Relaxed structures: Ca2NiAu3Ga4

In Ca2NiAu3Ga4, every Au atom was replaced by Li, Cu or Cd. Each began in the structure of Ca2NiAu3Ga4, and the atoms and the lattice relaxed within its symmetry.

Ca2NiLi3Ga4 (P-4m2), relaxed in PBEsol:
{"group": "P-4m2", "cell": {"a": 4.191, "c": 10.435}, "sites": [["Ca", "2g", 0, 0.5, 0.2396], ["Ga", "1c", 0.5, 0.5, 0.5], ["Ga", "1d", 0, 0, 0.5], ["Ga", "2g", 0, 0.5, 0.8927], ["Li", "1b", 0.5, 0.5, 0], ["Li", "2g", 0, 0.5, 0.6481], ["Ni", "1a", 0, 0, 0]]}

Ca2NiLi3Ga4 (P-4m2), relaxed in r2SCAN+rVV10:
{"group": "P-4m2", "cell": {"a": 4.216, "c": 10.414}, "sites": [["Ca", "2g", 0, 0.5, 0.2411], ["Ga", "1c", 0.5, 0.5, 0.5], ["Ga", "1d", 0, 0, 0.5], ["Ga", "2g", 0, 0.5, 0.8942], ["Li", "1b", 0.5, 0.5, 0], ["Li", "2g", 0, 0.5, 0.6473], ["Ni", "1a", 0, 0, 0]]}

Ca2NiCu3Ga4 (P-4m2), relaxed in PBEsol:
{"group": "P-4m2", "cell": {"a": 4.029, "c": 10.337}, "sites": [["Ca", "2g", 0, 0.5, 0.2474], ["Cu", "1b", 0.5, 0.5, 0], ["Cu", "2g", 0, 0.5, 0.6391], ["Ga", "1c", 0.5, 0.5, 0.5], ["Ga", "1d", 0, 0, 0.5], ["Ga", "2g", 0, 0.5, 0.8747], ["Ni", "1a", 0, 0, 0]]}

Ca2NiCu3Ga4 (P-4m2), relaxed in r2SCAN+rVV10:
{"group": "P-4m2", "cell": {"a": 4.043, "c": 10.326}, "sites": [["Ca", "2g", 0, 0.5, 0.2479], ["Cu", "1b", 0.5, 0.5, 0], ["Cu", "2g", 0, 0.5, 0.6386], ["Ga", "1c", 0.5, 0.5, 0.5], ["Ga", "1d", 0, 0, 0.5], ["Ga", "2g", 0, 0.5, 0.8757], ["Ni", "1a", 0, 0, 0]]}

Ca2NiCd3Ga4 (P-4m2), relaxed in PBEsol:
{"group": "P-4m2", "cell": {"a": 4.173, "c": 11.698}, "sites": [["Ca", "2g", 0, 0.5, 0.2268], ["Cd", "1b", 0.5, 0.5, 0], ["Cd", "2g", 0, 0.5, 0.6503], ["Ga", "1c", 0.5, 0.5, 0.5], ["Ga", "1d", 0, 0, 0.5], ["Ga", "2g", 0, 0.5, 0.8741], ["Ni", "1a", 0, 0, 0]]}

Ca2NiCd3Ga4 (P-4m2), relaxed in r2SCAN+rVV10:
{"group": "P-4m2", "cell": {"a": 4.193, "c": 11.675}, "sites": [["Ca", "2g", 0, 0.5, 0.2289], ["Cd", "1b", 0.5, 0.5, 0], ["Cd", "2g", 0, 0.5, 0.6495], ["Ga", "1c", 0.5, 0.5, 0.5], ["Ga", "1d", 0, 0, 0.5], ["Ga", "2g", 0, 0.5, 0.8743], ["Ni", "1a", 0, 0, 0]]}

Ca2NiCd3Ga4 (P-4m2), held on the lattice of Ca2NiAu3Ga4, relaxed in r2SCAN:
{"group": "P-4m2", "cell": {"a": 4.215, "c": 10.839}, "sites": [["Ca", "2g", 0, 0.5, 0.2369], ["Cd", "1b", 0.5, 0.5, 0], ["Cd", "2g", 0, 0.5, 0.6468], ["Ga", "1c", 0.5, 0.5, 0.5], ["Ga", "1d", 0, 0, 0.5], ["Ga", "2g", 0, 0.5, 0.8784], ["Ni", "1a", 0, 0, 0]]}

Ca2NiCd3Ga4 (P-4m2), held on the lattice of Ca2NiAu3Ga4, relaxed in PBEsol:
{"group": "P-4m2", "cell": {"a": 4.179, "c": 10.836}, "sites": [["Ca", "2g", 0, 0.5, 0.2357], ["Cd", "1b", 0.5, 0.5, 0], ["Cd", "2g", 0, 0.5, 0.6474], ["Ga", "1c", 0.5, 0.5, 0.5], ["Ga", "1d", 0, 0, 0.5], ["Ga", "2g", 0, 0.5, 0.8773], ["Ni", "1a", 0, 0, 0]]}

Ca2NiCd3Ga4 (P-4m2), held on the lattice of Ca2NiAu3Ga4, relaxed in r2SCAN+rVV10:
{"group": "P-4m2", "cell": {"a": 4.188, "c": 10.821}, "sites": [["Ca", "2g", 0, 0.5, 0.2369], ["Cd", "1b", 0.5, 0.5, 0], ["Cd", "2g", 0, 0.5, 0.647], ["Ga", "1c", 0.5, 0.5, 0.5], ["Ga", "1d", 0, 0, 0.5], ["Ga", "2g", 0, 0.5, 0.8777], ["Ni", "1a", 0, 0, 0]]}
